Crystal record: CdZnSi2SbP3 (P1)

CdZnSi2SbP3 was built from CdZnSi2P4 (I-4) by replacing 25% of the P by Sb in an ordered pattern.

The geometry is from HSE06 (420 eV cutoff). Values from r2SCAN and the machine-learned potential SevenNet-l3i5 follow a separate relaxation.

Computing times, on virtual CPUs of a shared AMD EPYC server
Method | k-points | One run
HSE06 | 6×6×6 | 2.2 min on 4 CPUs
r2SCAN | 6×6×6 | 3.7 min on 1 CPU
r2SCAN+SOC | 6×6×6 | 3.5 min on 2 CPUs
SevenNet-l3i5 | n/a | under 1 s on 1 CPU
One run is the wall time to compute the 8-atom cell from scratch, at fixed geometry with those k-points, plus any analysis of its bands, orbitals and charges, which differs between methods.

Spin-orbit coupling is left out of the properties listed below, though the crystal holds Sb. The formation energy's elemental references include orthorhombic P.

The crystal is triclinic (P1). Its primitive cell in JSON:
{"lattice_angstrom": [[-2.8043, 2.816, 5.3754], [2.9382, -2.8434, 5.4594], [2.8146, 2.8537, -5.3897]], "species": ["Si", "Si", "Sb", "P", "P", "P", "Zn", "Cd"], "fractional": [[0.5104, 0.4781, 0.0011], [0.773, 0.2722, 0.5325], [0.401, 0.8701, 0.0121], [0.137, 0.1548, 0.5513], [0.8541, 0.3905, 0.9834], [0.6173, 0.5845, 0.4596], [0.2387, 0.7383, 0.4598], [0.9687, 0.0115, 0.0001]]}

Band gap (eV): HSE06 gives 1.59, r2SCAN gives 1.22
Formation energy (eV/atom): HSE06 gives −0.205, r2SCAN gives −0.207, SevenNet-l3i5 gives −0.167
Volume per atom (Å³): HSE06 gives 22.08, r2SCAN gives 22.01, SevenNet-l3i5 gives 22.58
Bulk modulus (GPa): SevenNet-l3i5 gives 64

In HSE06 the gap is direct.

At 0 K, PBEsol in a DFT program finds no imaginary vibration at the zone centre. Its HSE06 energy of mixing from CdZnSi2P4 and CdZnSi2Sb4 in the I-4 structure is +41 meV/atom.